Relaxed structures: Li4Ti5O12

In Li4Ti5O12, one Ti atom in 10 (site 1 of 3) was replaced by Ga or Nb. All runs used one cell of 42 atoms, in which the atoms and the lattice relaxed.

Li4Ti5O12 (C2/c), relaxed in r2SCAN (our DFT code):
{"group": "C2/c", "cell": {"a": 8.354, "b": 8.317, "c": 13.166, "beta": 107.97}, "sites": [["Li", "4d", 0.25, 0.25, 0.5], ["Li", "4e", 0, 0.3719, 0.25], ["Li", "8f", 0.1692, 0.133, "1/12"], ["O", "8f", 0.0092, 0.2676, 0.5133], ["O", "8f", 0.0733, 0.0131, 0.6719], ["O", "8f", 0.0926, 0.4903, 0.6578], ["O", "8f", 0.1461, 0.235, 0.8231], ["O", "8f", 0.1825, 0.2301, 0.3314], ["O", "8f", 0.24, 0.4992, 0.5108], ["Ti", "4b", 0, 0.5, 0], ["Ti", "8f", 0.0901, 0.2464, 0.6626], ["Ti", "8f", 0.1655, 0.0033, 0.3438]]}

Li4Ti5O12 (C2/c), relaxed in PBEsol (our DFT code):
{"group": "C2/c", "cell": {"a": 8.331, "b": 8.297, "c": 13.149, "beta": 108.04}, "sites": [["Li", "4d", 0.25, 0.25, 0.5], ["Li", "4e", 0, 0.3717, 0.25], ["Li", "8f", 0.169, 0.1327, 0.0834], ["O", "8f", 0.0091, 0.2675, 0.5134], ["O", "8f", 0.0735, 0.0135, 0.6722], ["O", "8f", 0.0924, 0.4909, 0.6579], ["O", "8f", 0.1462, 0.2358, 0.8231], ["O", "8f", 0.1823, 0.2295, 0.3309], ["O", "8f", 0.24, 0.4994, 0.5109], ["Ti", "4b", 0, 0.5, 0], ["Ti", "8f", 0.0897, 0.2469, 0.6627], ["Ti", "8f", 0.1658, 0.0027, 0.3433]]}

Li4Ti5O12 (C2/c), relaxed in vdW-DF2 (VASP):
{"group": "C2/c", "cell": {"a": 8.529, "b": 8.472, "c": 13.42, "beta": 107.88}, "sites": [["Li", "4d", 0.25, 0.25, 0.5], ["Li", "4e", 0, 0.3724, 0.25], ["Li", "8f", 0.1692, 0.1333, 0.0837], ["O", "8f", 0.0093, 0.2672, 0.5131], ["O", "8f", 0.0729, 0.0123, 0.671], ["O", "8f", 0.0926, 0.4903, 0.6578], ["O", "8f", 0.1466, 0.2343, 0.8231], ["O", "8f", 0.1819, 0.231, 0.3319], ["O", "8f", 0.2403, 0.4993, 0.51], ["Ti", "4b", 0, 0.5, 0], ["Ti", "8f", 0.092, 0.246, 0.6627], ["Ti", "8f", 0.1644, 0.0027, 0.345]]}

Li4Ti5O12 (C2/c), relaxed in r2SCAN+D3(BJ) (our DFT code):
{"group": "C2/c", "cell": {"a": 8.318, "b": 8.282, "c": 13.072, "beta": 107.85}, "sites": [["Li", "4d", 0.25, 0.25, 0.5], ["Li", "4e", 0, 0.3731, 0.25], ["Li", "8f", 0.1697, 0.1337, 0.0836], ["O", "8f", 0.009, 0.2669, 0.5125], ["O", "8f", 0.0742, 0.0114, 0.6719], ["O", "8f", 0.0931, 0.4895, 0.6584], ["O", "8f", 0.1463, 0.2343, 0.8235], ["O", "8f", 0.1816, 0.2319, 0.3319], ["O", "8f", 0.2401, 0.4989, 0.5099], ["Ti", "4b", 0, 0.5, 0], ["Ti", "8f", 0.0904, 0.2452, 0.6624], ["Ti", "8f", 0.1651, 0.0045, 0.344]]}

Li4Ti5O12 (C2/c), relaxed in HSE06 (our DFT code):
{"group": "C2/c", "cell": {"a": 8.338, "b": 8.306, "c": 13.169, "beta": 108.06}, "sites": [["Li", "4d", 0.25, 0.25, 0.5], ["Li", "4e", 0, 0.3706, 0.25], ["Li", "8f", 0.169, 0.1327, 0.0828], ["O", "8f", 0.0092, 0.2684, 0.5142], ["O", "8f", 0.0726, 0.0144, 0.672], ["O", "8f", 0.0922, 0.4906, 0.6573], ["O", "8f", 0.1456, 0.2352, 0.8227], ["O", "8f", 0.1835, 0.2285, 0.3308], ["O", "8f", 0.2399, 0.4995, 0.512], ["Ti", "4b", 0, 0.5, 0], ["Ti", "8f", 0.0892, 0.2472, 0.6626], ["Ti", "8f", 0.1662, 0.003, 0.3433]]}

Ga substituting for Ti (site 1 of 3) in Li4Ti5O12 (C2/c), 1 in 10, spin-polarized, relaxed in r2SCAN (our DFT code):
42
Lattice="4.1877 -4.1784 -0.0099 4.1661 4.1568 -0.0228 -4.1059 -0.0088 12.541" pbc="T T T"
Ti 4.227 -0.137 0.006
O 6.148 -0.013 0.138
O 4.195 1.914 0.136
Li 1.073 1.073 1.01
Ti 4.216 2.097 1.938
O 4.32 0.07 1.971
Ti 6.364 0.103 1.982
O 1.969 -2.224 2.105
O -0.084 -0.117 2.155
O 2.218 2.182 2.19
Li 3.153 -1.061 3.158
O 4.077 2.186 4.027
O 6.415 -0.142 4.059
Ti 1.975 2.084 4.108
O 4.331 -2.286 4.163
Ti 0.035 -0.093 4.344
O 2.006 0.109 4.284
Li 5.188 0.992 5.132
O 2.111 1.999 6.084
O 0.211 -0.031 6.164
Li 0.129 2.115 6.255
O 1.994 -1.939 6.384
O 4.067 -0.06 6.369
Ti 2.196 0.193 6.361
Li -0.956 -1.054 7.361
O 2.259 -0.049 8.235
Ti 4.356 -0.168 8.257
O -0.109 2.2 8.291
Ga 2.148 -2.087 8.387
O -2.154 0.081 8.442
O 0.174 -2.2 8.484
Li 1.051 1.038 9.373
O 2.047 -2.235 10.332
O 4.332 0.07 10.325
Ti -0.107 -2.135 10.392
O 2.247 2.23 10.395
O -0.057 -0.122 10.559
Ti -2.057 0.049 10.61
Li 3.187 -1.127 11.476
O 0.051 -1.989 12.349
O -1.875 -0.036 12.415
Li 2.124 2.05 12.466

Ga substituting for Ti (site 1 of 3) in Li4Ti5O12 (C2/c), 1 in 10, spin-polarized, relaxed in PBEsol (our DFT code):
42
Lattice="4.1674 -4.1631 -0.0136 4.1618 4.1575 -0.0204 -4.0958 -0.0076 12.5178" pbc="T T T"
Ti 4.22 -0.123 -0.007
O 6.131 -0.004 0.138
O 4.18 1.912 0.135
Li 1.074 1.07 1.019
Ti 4.185 2.076 1.94
O 4.299 0.069 1.966
Ti 6.335 0.101 1.985
O 1.946 -2.229 2.106
O -0.084 -0.126 2.157
O 2.21 2.185 2.193
Li 3.14 -1.064 3.144
O 4.064 2.18 4.019
O 4.31 -2.288 4.147
O 6.399 -0.127 4.052
Ti 1.998 2.1 4.139
Ti 0.065 -0.085 4.291
O 2.007 0.108 4.259
Li 5.215 1.055 5.16
O 0.212 -0.057 6.139
O 2.089 1.996 6.063
Li 4.237 -2.038 6.215
O 2.016 -1.877 6.37
O 4.072 -0.018 6.366
Ti 2.197 0.16 6.352
Li -0.968 -1.068 7.337
Ti 4.338 -0.137 8.247
O 2.26 -0.005 8.225
Ga 2.123 -2.07 8.334
O -0.104 2.209 8.28
O -2.146 0.078 8.428
O 0.151 -2.187 8.475
Li 1.048 1.052 9.355
O 2.029 -2.218 10.3
O 4.318 0.085 10.31
Ti -0.11 -2.13 10.38
O 2.24 2.245 10.379
O -0.056 -0.112 10.537
Ti -2.048 0.055 10.585
Li 3.171 -1.115 11.445
O 0.051 -1.978 12.324
O -1.867 -0.027 12.392
Li 2.121 2.067 12.46

Ga substituting for Ti (site 1 of 3) in Li4Ti5O12 (C2/c), 1 in 10, spin-polarized, relaxed in vdW-DF2 (VASP):
42
Lattice="4.2674 -4.2622 -0.0094 4.2628 4.2576 -0.0178 -4.1832 -0.0105 12.7929" pbc="T T T"
Ti 4.343 -0.165 0.014
O 6.28 -0.003 0.145
O 4.284 1.976 0.133
Li 1.101 1.087 1.048
O 4.405 0.084 2.012
Ti 6.505 0.15 2.043
Ti 4.275 2.147 1.957
O 2.001 -2.26 2.142
O -0.095 -0.117 2.187
O 2.27 2.228 2.244
Li 3.206 -1.068 3.22
O 6.551 -0.126 4.146
O 4.187 2.253 4.12
Ti 1.99 2.14 4.201
O 4.404 -2.313 4.256
Ti 0.046 -0.128 4.426
O 2.045 0.125 4.352
Li 5.338 1.065 5.267
O 2.149 2.042 6.206
O 0.216 -0.05 6.294
Li 0.12 2.192 6.37
O 2.064 -1.937 6.491
O 4.179 -0.025 6.505
Ti 2.267 0.192 6.497
Li -0.976 -1.09 7.496
Ti 4.472 -0.167 8.432
O 2.317 -0.019 8.402
Ga 2.197 -2.131 8.524
O -0.072 2.251 8.456
O -2.19 0.064 8.594
O 0.161 -2.241 8.668
Li 1.085 1.059 9.574
O 2.11 -2.286 10.544
O 4.436 0.085 10.545
Ti -0.13 -2.187 10.592
O 2.298 2.278 10.626
O -0.049 -0.132 10.779
Ti -2.09 0.069 10.853
Li 3.264 -1.136 11.701
O 0.062 -2.037 12.614
O -1.91 -0.033 12.68
Li 2.166 2.107 12.719

Ga substituting for Ti (site 1 of 3) in Li4Ti5O12 (C2/c), 1 in 10, spin-polarized, relaxed in r2SCAN+D3(BJ) (our DFT code):
42
Lattice="4.1685 -4.1599 -0.0023 4.146 4.1374 -0.0147 -4.0634 -0.0076 12.4565" pbc="T T T"
Ti 4.205 -0.132 0.012
O 6.126 -0.01 0.137
O 4.177 1.908 0.133
Li 1.071 1.075 1.01
Ti 4.203 2.094 1.934
O 4.304 0.075 1.975
Ti 6.342 0.11 1.975
O 1.972 -2.201 2.089
O -0.07 -0.103 2.143
O 2.209 2.182 2.176
Li 3.144 -1.049 3.144
O 6.384 -0.129 4.05
O 4.06 2.177 4.012
Ti 1.972 2.085 4.09
O 4.307 -2.266 4.153
Ti 0.036 -0.078 4.318
O 2.003 0.112 4.257
Li 5.168 0.993 5.105
O 0.214 -0.027 6.137
O 2.11 1.996 6.059
Li 0.132 2.101 6.219
O 2 -1.938 6.337
O 4.065 -0.064 6.326
Ti 2.193 0.19 6.326
Li -0.934 -1.055 7.316
Ti 4.357 -0.172 8.207
O 2.265 -0.057 8.196
O -0.082 2.177 8.237
Ga 2.162 -2.085 8.337
O 0.189 -2.198 8.424
O -2.116 0.072 8.386
Li 1.066 1.026 9.321
O 2.053 -2.226 10.277
Ti -0.085 -2.136 10.333
O 4.325 0.057 10.272
O 2.248 2.209 10.341
O -0.037 -0.124 10.488
Ti -2.032 0.037 10.542
Li 3.192 -1.127 11.407
O 0.072 -1.985 12.281
O -1.847 -0.038 12.347
Li 2.138 2.042 12.396

Ga substituting for Ti (site 1 of 3) in Li4Ti5O12 (C2/c), 1 in 10, spin-polarized, relaxed in HSE06 (our DFT code):
42
Lattice="4.1839 -4.1737 -0.0131 4.1609 4.1507 -0.0316 -4.1194 -0.0166 12.5502" pbc="T T T"
Ti 4.213 -0.131 0
O 6.131 -0.017 0.14
O 4.187 1.908 0.145
Li 1.067 1.072 1.002
Ti 4.215 2.091 1.937
O 4.314 0.067 1.96
Ti 6.345 0.089 1.97
O 1.958 -2.238 2.113
O -0.096 -0.127 2.157
O 2.216 2.175 2.191
Li 3.149 -1.073 3.153
O 6.406 -0.155 4.049
O 4.065 2.184 4.016
Ti 1.985 2.071 4.097
O 4.34 -2.292 4.15
Ti 0.027 -0.082 4.342
O 2 0.104 4.287
Li 5.16 0.97 5.114
O 0.206 -0.025 6.146
O 2.112 1.983 6.074
Ti 2.182 0.192 6.349
Li 0.149 2.115 6.258
O 1.974 -1.957 6.38
O 4.045 -0.068 6.375
Li -0.961 -1.047 7.365
O 2.242 -0.055 8.22
Ti 4.326 -0.164 8.255
O -0.124 2.207 8.298
Ga 2.133 -2.087 8.401
O 0.16 -2.201 8.499
O -2.177 0.078 8.455
Li 1.039 1.038 9.372
O 2.026 -2.243 10.341
O 4.315 0.072 10.321
Ti -0.114 -2.134 10.402
O 2.242 2.225 10.391
O -0.076 -0.127 10.569
Ti -2.072 0.036 10.609
Li 3.165 -1.136 11.484
O 0.033 -1.981 12.35
O -1.889 -0.041 12.406
Li 2.104 2.036 12.463

Nb substituting for Ti (site 1 of 3) in Li4Ti5O12 (C2/c), 1 in 10, relaxed in r2SCAN (our DFT code):
42
Lattice="4.1776 -4.1801 -0.0046 4.1878 4.1905 -0.0233 -4.1041 -0.0332 12.5813" pbc="T T T"
Ti 4.148 0.054 0.004
Li 6.276 2.096 -0.018
O 6.141 0.022 0.12
O 4.195 1.951 0.157
Li 1.07 1.093 1.04
Ti 6.344 0.042 1.931
O 4.315 0.109 1.978
O 1.977 -2.25 2.107
Ti 4.301 2.136 2.052
O -0.089 -0.12 2.168
O 2.225 2.221 2.203
Li 3.16 -1.061 3.128
O 4.092 2.227 4.033
O 6.398 -0.116 4.09
Ti 2.008 2.126 4.136
O 4.334 -2.255 4.157
Ti -0.031 -0.001 4.338
O 2.01 0.105 4.284
Li 5.224 1.081 5.188
O 0.178 0.016 6.147
O 2.132 1.96 6.085
Li 4.261 -2.056 6.236
Ti 2.181 0.117 6.239
O 2.145 -1.973 6.401
O 4.097 -0.026 6.425
Li -0.965 -1.117 7.318
Nb 2.19 -2.168 8.274
O 2.227 -0.101 8.253
Ti 4.233 -0.039 8.297
O -0.045 2.191 8.368
O 0.15 -2.248 8.514
O -2.121 0.036 8.49
Li 1.108 1.038 9.453
O 2.023 -2.247 10.354
O 4.341 0.079 10.369
O 2.295 2.201 10.484
Ti 0.027 -2.152 10.612
Ti -2.073 -0.128 10.6
O -0.051 -0.134 10.601
Li 3.175 -1.125 11.535
O 0.06 -1.975 12.434
O -1.892 -0.051 12.443

Nb substituting for Ti (site 1 of 3) in Li4Ti5O12 (C2/c), 1 in 10, relaxed in PBEsol (our DFT code):
42
Lattice="4.164 -4.1686 -0.0081 4.174 4.1787 -0.0266 -4.101 -0.0328 12.5585" pbc="T T T"
Li 2.08 -2.086 0.008
Ti 4.149 0.046 0.001
O 6.12 0.021 0.116
O 4.179 1.944 0.153
Li 1.065 1.087 1.04
Ti 6.315 0.044 1.937
O 4.295 0.101 1.97
Ti 4.272 2.125 2.041
O 1.968 -2.245 2.104
O -0.088 -0.121 2.171
O 2.216 2.208 2.196
Li 3.147 -1.063 3.119
O 4.074 2.214 4.022
O 4.317 -2.253 4.142
O 6.371 -0.117 4.071
Ti 2.008 2.116 4.129
Ti -0.026 -0.001 4.315
O 2.004 0.096 4.274
Li 5.202 1.076 5.172
O 0.176 0.016 6.132
O 2.122 1.953 6.07
Li 4.237 -2.058 6.219
Ti 2.159 0.11 6.222
O 2.13 -1.965 6.387
O 4.08 -0.025 6.411
Li -0.968 -1.11 7.3
O 2.212 -0.096 8.238
Nb 2.171 -2.152 8.263
Ti 4.216 -0.039 8.272
O -0.049 2.19 8.355
O 0.14 -2.235 8.496
O -2.121 0.04 8.47
Li 1.097 1.036 9.434
O 2.011 -2.234 10.331
O 4.317 0.083 10.34
O 2.276 2.2 10.456
Ti 0.009 -2.144 10.582
Ti -2.07 -0.113 10.583
O -0.059 -0.13 10.574
Li 3.158 -1.118 11.511
O 0.051 -1.969 12.405
O -1.896 -0.048 12.418

Nb substituting for Ti (site 1 of 3) in Li4Ti5O12 (C2/c), 1 in 10, relaxed in vdW-DF2 (VASP):
42
Lattice="4.2649 -4.2608 -0.0033 4.2797 4.2758 -0.0219 -4.1872 -0.0354 12.8355" pbc="T T T"
Li 2.141 -2.14 0.002
Ti 4.204 0.097 0.002
O 6.279 0.028 0.109
O 4.287 2.003 0.158
Li 1.087 1.11 1.063
Ti 6.49 0.022 1.936
O 4.406 0.121 2.016
O 2.031 -2.292 2.147
Ti 4.433 2.185 2.12
O -0.094 -0.125 2.198
O 2.26 2.27 2.25
Li 3.23 -1.073 3.189
O 4.194 2.276 4.116
O 4.417 -2.291 4.248
O 6.536 -0.119 4.198
Ti 2.03 2.168 4.208
Ti -0.056 -0.004 4.447
O 2.056 0.112 4.372
Li 5.343 1.103 5.299
O 2.175 2.001 6.219
O 0.176 0.013 6.281
Li 4.366 -2.079 6.368
Ti 2.236 0.131 6.358
O 2.193 -2.026 6.537
O 4.188 -0.03 6.549
Li -0.987 -1.142 7.475
Nb 2.25 -2.219 8.436
O 2.278 -0.103 8.424
Ti 4.314 -0.02 8.464
O -0.048 2.238 8.55
O 0.161 -2.299 8.674
O -2.162 0.037 8.652
Li 1.139 1.054 9.644
O 2.067 -2.285 10.565
O 4.443 0.081 10.591
O 2.353 2.237 10.697
Ti -2.124 -0.163 10.802
O -0.047 -0.136 10.818
Ti 0.063 -2.191 10.855
Li 3.246 -1.138 11.759
O 0.067 -2.02 12.696
O -1.935 -0.054 12.699

Nb substituting for Ti (site 1 of 3) in Li4Ti5O12 (C2/c), 1 in 10, relaxed in r2SCAN+D3(BJ) (our DFT code):
42
Lattice="4.158 -4.1611 0.0023 4.1682 4.1715 -0.0169 -4.0653 -0.0341 12.4977" pbc="T T T"
Li 2.078 -2.084 0.011
Ti 4.136 0.047 0.011
O 6.117 0.023 0.119
O 4.178 1.947 0.152
Li 1.07 1.093 1.041
Ti 6.322 0.056 1.932
O 4.298 0.113 1.979
Ti 4.282 2.135 2.039
O 1.979 -2.224 2.091
O -0.077 -0.104 2.155
O 2.221 2.215 2.187
Li 3.149 -1.048 3.115
O 4.076 2.221 4.019
O 4.311 -2.232 4.145
O 6.367 -0.101 4.073
Ti 2.004 2.125 4.118
Ti -0.025 0.009 4.313
O 2.005 0.108 4.255
Li 5.203 1.082 5.159
O 0.183 0.018 6.121
O 2.13 1.959 6.059
Li 4.252 -2.045 6.204
Ti 2.179 0.115 6.207
O 2.147 -1.965 6.352
O 4.092 -0.026 6.382
Li -0.945 -1.119 7.274
Nb 2.198 -2.171 8.222
O 2.229 -0.106 8.212
Ti 4.229 -0.051 8.251
O -0.02 2.165 8.306
O -2.092 0.017 8.431
O 0.161 -2.242 8.461
Li 1.117 1.023 9.398
O 2.032 -2.245 10.296
O 4.328 0.063 10.314
O 2.291 2.176 10.43
Ti 0.033 -2.152 10.544
Ti -2.051 -0.131 10.539
O -0.035 -0.14 10.529
Li 3.177 -1.127 11.466
O 0.077 -1.973 12.368
O -1.868 -0.053 12.376

Nb substituting for Ti (site 1 of 3) in Li4Ti5O12 (C2/c), 1 in 10, relaxed in HSE06 (our DFT code):
42
Lattice="4.1772 -4.1775 -0.0078 4.169 4.1693 -0.0263 -4.1038 -0.0237 12.5925" pbc="T T T"
Ti 4.108 0.037 0.006
O 6.119 0.001 0.133
O 4.18 1.928 0.167
Li 1.067 1.09 1.026
Ti 6.326 0.018 1.917
O 4.298 0.093 1.967
Ti 4.285 2.119 2.046
O 1.961 -2.264 2.121
O -0.101 -0.132 2.154
O 2.215 2.208 2.209
Li 3.15 -1.074 3.136
O 4.073 2.212 4.022
O 4.34 -2.274 4.142
O 6.392 -0.141 4.089
Ti 1.996 2.112 4.145
O 1.998 0.1 4.289
Ti -0.027 -0.007 4.352
Li 5.209 1.072 5.193
O 0.176 0.004 6.13
O 2.127 1.947 6.071
Ti 2.196 0.111 6.25
Li 0.081 2.112 6.278
O 2.136 -1.96 6.416
O 4.076 -0.027 6.429
Li -0.968 -1.107 7.334
O 2.206 -0.083 8.232
Nb 2.171 -2.142 8.283
Ti 4.217 -0.045 8.316
O -0.053 2.185 8.36
O 0.139 -2.229 8.545
O -2.112 0.044 8.528
Li 1.087 1.047 9.438
O 2.012 -2.232 10.358
O 4.331 0.076 10.375
O 2.287 2.198 10.485
Ti 0.041 -2.138 10.611
Ti -2.069 -0.134 10.572
O -0.056 -0.128 10.622
Li 3.159 -1.13 11.552
O 0.054 -1.964 12.431
O -1.888 -0.043 12.434
Li 2.146 2.045 12.554
